Relaxed structures: Ge2SSe

In a sheet of Ge2SSe, every Ge atom was replaced by Cd, Sn or Pb. Each began in the structure of Ge2SSe, and the atoms and the in-plane lattice relaxed within its symmetry.

A sheet of Cd2SSe, unstable to distortion according to a learned potential, relaxed in PBE (GPAW) (doubtful):
4
Lattice="3.8596 0 0 0 3.8596 0 0 0 15.7208" pbc="T T F"
Se 3.126 0 6.21
Cd 1.196 1.93 6.716
Cd 3.126 0 9.016
S 1.196 1.93 9.362
